Relaxed structures: Co2FeSi

In Co2FeSi, one Si atom in 8 was replaced by Rh, W or Re. All runs used one cell of 32 atoms, in which the atoms and the lattice relaxed.

Rh substituting for Si in Co2FeSi (Fm-3m), 1 in 8, spin-polarized, relaxed in PBEsol:
{"group": "Fm-3m", "cell": {"a": 11.128}, "sites": [["Co", "32f", 0.1234, 0.1234, 0.1234], ["Co", "32f", 0.1305, 0.1305, 0.3695], ["Fe", "8c", 0.25, 0.25, 0.25], ["Fe", "24e", 0, 0, 0.2567], ["Rh", "4b", 0, 0, 0.5], ["Si", "4a", 0, 0, 0], ["Si", "24d", 0, 0.25, 0.25]]}

Rh substituting for Si in Co2FeSi (Fm-3m), 1 in 8, spin-polarized, relaxed in r2SCAN:
{"group": "Fm-3m", "cell": {"a": 11.227}, "sites": [["Co", "32f", 0.1242, 0.1242, 0.1242], ["Co", "32f", 0.1289, 0.1289, 0.3711], ["Fe", "8c", 0.25, 0.25, 0.25], ["Fe", "24e", 0, 0, 0.2529], ["Rh", "4b", 0, 0, 0.5], ["Si", "4a", 0, 0, 0], ["Si", "24d", 0, 0.25, 0.25]]}

W substituting for Si in Co2FeSi (Fm-3m), 1 in 8, spin-polarized, relaxed in PBEsol:
{"group": "Fm-3m", "cell": {"a": 11.144}, "sites": [["Co", "32f", 0.1241, 0.1241, 0.1241], ["Co", "32f", 0.1306, 0.1306, 0.3694], ["Fe", "8c", 0.25, 0.25, 0.25], ["Fe", "24e", 0, 0, 0.2556], ["Si", "4a", 0, 0, 0], ["Si", "24d", 0, 0.25, 0.25], ["W", "4b", 0, 0, 0.5]]}

W substituting for Si in Co2FeSi (Fm-3m), 1 in 8, spin-polarized, relaxed in r2SCAN:
{"group": "Fm-3m", "cell": {"a": 11.253}, "sites": [["Co", "32f", 0.1248, 0.1248, 0.1248], ["Co", "32f", 0.128, 0.128, 0.372], ["Fe", "8c", 0.25, 0.25, 0.25], ["Fe", "24e", 0, 0, 0.2503], ["Si", "4a", 0, 0, 0], ["Si", "24d", 0, 0.25, 0.25], ["W", "4b", 0, 0, 0.5]]}

Re substituting for Si in Co2FeSi (Fm-3m), 1 in 8, spin-polarized, relaxed in PBEsol:
{"group": "Imm2", "cell": {"a": 7.929, "b": 10.863, "c": 7.988}, "sites": [["Co", "4d", 0, 0.1243, 0.7446], ["Co", "4d", 0, 0.1262, 0.2541], ["Co", "4d", 0, 0.3704, 0.7508], ["Co", "4d", 0, 0.3762, 0.2202], ["Co", "8e", 0.2374, 0.1265, 0.0181], ["Co", "8e", 0.2462, 0.1258, 0.5024], ["Fe", "4c", 0.2424, 0.5, 0.264], ["Fe", "4c", 0.2472, 0.5, 0.7571], ["Fe", "4d", 0, 0.2483, 0.9933], ["Fe", "4d", 0, 0.2621, 0.4901], ["Re", "2b", 0, 0.5, 0.4829], ["Si", "2a", 0, 0, 0.5008], ["Si", "2a", 0, 0, 0.9982], ["Si", "2b", 0, 0.5, 0.9871], ["Si", "8e", 0.247, 0.2563, 0.2587]]}
